Mg4SeSTe2 (I-4)

This crystal was built from Mg2SeTe (I-42d) by replacing 50% of the Se by S in an ordered pattern.

The geometry is from HSE06 (VASP, 370 eV cutoff) under symmetry constraints. Single-point runs followed with GLLB-SC (GPAW). Values from r2SCAN (VASP) and the machine-learned potential PET-OMat-S follow a separate relaxation.

Computing times, on virtual CPUs of a shared Intel Xeon server
Method | k-points | One run
HSE06 (VASP) | 3×3×3 | not given
r2SCAN (VASP) | 6×6×6 | not given
GLLB-SC (GPAW) | 6×6×6 | 4 min on 2 CPUs
SCAN+rVV10 (VASP) | 6×6×6 | not given
SCAN0 (VASP) | 3×3×3 | not given
PET-OMat-S | n/a | under 1 s on 1 CPU
One run is the wall time to compute the 8-atom cell from scratch, at fixed geometry with those k-points, plus any analysis of its bands, orbitals and charges, which differs between methods. Semilocal runs correct the energies, forces and stresses of HSE06 (VASP) and SCAN0 (VASP) for a coarse k-mesh, and a single run's time leaves them out.

Spin-orbit coupling is left out of the properties listed below, though the crystal holds Te. The formation energy's elemental references include the S8 molecule. The HSE06 k-mesh is coarse, which can put its gap about 0.05 eV off.

Property | Method and value
Band gap (eV) | HSE06 gives 3.26, r2SCAN gives 3.02, GLLB-SC gives 4.59
Formation energy (eV/atom) | HSE06 gives −1.237, r2SCAN gives −1.288, PET-OMat-S gives −1.090
Volume per atom (Å³) | HSE06 gives 28.63, r2SCAN gives 28.63, PET-OMat-S gives 29.33
Bulk modulus (GPa) | HSE06 gives 45, r2SCAN gives 46, PET-OMat-S gives 40
Harmonic-mean electron mass (m_e) | r2SCAN gives 0.224, GLLB-SC gives 0.248
Harmonic-mean hole mass (m_e) | r2SCAN gives 0.77, GLLB-SC gives 0.85

In HSE06 the gap is direct; the valence edge is mainly Te p; the conduction edge is mainly Te s and Mg s.

At 0 K, PBEsol in the program VASP finds no imaginary vibration at the zone centre.

{"space_group": "I-4 (No. 82)", "abc_angstrom": [6.136, 6.136, 12.165], "angles": [90, 90, 90], "sites": [["Mg", "8g", 0.258, 0.2149, 0.3718], ["S", "2d", 0.5, 0, 0.25], ["Se", "2b", 0, 0, 0.5], ["Te", "2c", 0, 0.5, 0.25], ["Te", "2a", 0, 0, 0]]}

Mg has 1 S at 2.48, 1 Se at 2.58 and 2 Te at 2.78 to 2.79 Å.